Relaxed structures: YIr2Si2

One point defect at a time was put into YIr2Si2: Si vacancy (5-fold site); Ir-on-Y antisite; Y-on-Ir antisite (5-fold site). The perfect cell has 30 atoms. Its lattice was held, and the atoms relaxed.

YIr2Si2 (P4/nmm), relaxed in PBEsol (VASP):
{"group": "P4/nmm", "origin": 2, "cell": {"a": 4.091, "c": 9.789}, "sites": [["Ir", "2a", 0.25, 0.75, 0], ["Ir", "2c", 0.25, 0.25, 0.3714], ["Si", "2b", 0.25, 0.75, 0.5], ["Si", "2c", 0.25, 0.25, 0.1313], ["Y", "2c", 0.25, 0.25, 0.7466]]}

A neutral Si vacancy (5-fold site) in YIr2Si2 (P4/nmm), 30-atom cell, relaxed in PBEsol (VASP):
{"group": "Cmm2", "cell": {"a": 5.786, "b": 17.357, "c": 9.789}, "sites": [["Ir", "2a", 0, 0, 0.3113], ["Ir", "2b", 0, 0.5, 0.6218], ["Ir", "4c", 0.25, 0.25, 0.0047], ["Ir", "4e", 0, 0.1607, 0.6256], ["Ir", "4e", 0, 0.3371, 0.378], ["Ir", "8f", 0.2379, 0.0795, 0.0116], ["Si", "2b", 0, 0.5, 0.8774], ["Si", "4c", 0.25, 0.25, 0.5054], ["Si", "4e", 0, 0.1652, 0.8731], ["Si", "4e", 0, 0.3364, 0.1308], ["Si", "8f", 0.23, 0.0756, 0.4856], ["Y", "2a", 0, 0, 0.7629], ["Y", "2b", 0, 0.5, 0.2447], ["Y", "4e", 0, 0.1719, 0.2544], ["Y", "4e", 0, 0.3379, 0.7591]]}

A neutral Ir-on-Y antisite in YIr2Si2 (P4/nmm), 30-atom cell, relaxed in PBEsol (VASP):
{"group": "Cmm2", "cell": {"a": 5.786, "b": 17.357, "c": 9.789}, "sites": [["Ir", "2a", 0, 0, 0.2197], ["Ir", "2a", 0, 0, 0.6372], ["Ir", "2b", 0, 0.5, 0.3708], ["Ir", "4c", 0.25, 0.25, 0.0009], ["Ir", "4e", 0, 0.1599, 0.3701], ["Ir", "4e", 0, 0.3325, 0.6243], ["Ir", "8f", 0.248, 0.0826, 0.0046], ["Si", "2a", 0, 0, 0.873], ["Si", "2b", 0, 0.5, 0.1345], ["Si", "4c", 0.25, 0.25, 0.4917], ["Si", "4e", 0, 0.1653, 0.133], ["Si", "4e", 0, 0.3355, 0.8689], ["Si", "8f", 0.2492, 0.0796, 0.5018], ["Y", "2b", 0, 0.5, 0.7544], ["Y", "4e", 0, 0.1645, 0.7498], ["Y", "4e", 0, 0.333, 0.2537]]}

A neutral Y-on-Ir antisite (5-fold site) in YIr2Si2 (P4/nmm), 30-atom cell, relaxed in PBEsol (VASP):
{"group": "Cmm2", "cell": {"a": 5.786, "b": 17.357, "c": 9.789}, "sites": [["Ir", "2b", 0, 0.5, 0.6165], ["Ir", "4c", 0.25, 0.25, 0.9963], ["Ir", "4e", 0, 0.1664, 0.6257], ["Ir", "4e", 0, 0.327, 0.357], ["Ir", "8f", 0.2497, 0.4178, 0.9963], ["Si", "2a", 0, 0, 0.1277], ["Si", "2b", 0, 0.5, 0.8573], ["Si", "4c", 0.25, 0.25, 0.4993], ["Si", "4e", 0, 0.1642, 0.8644], ["Si", "4e", 0, 0.3349, 0.1203], ["Si", "8f", 0.2096, 0.3992, 0.5169], ["Y", "2a", 0, 0, 0.4138], ["Y", "2a", 0, 0, 0.7546], ["Y", "2b", 0, 0.5, 0.2475], ["Y", "4e", 0, 0.1683, 0.2436], ["Y", "4e", 0, 0.3268, 0.7583]]}
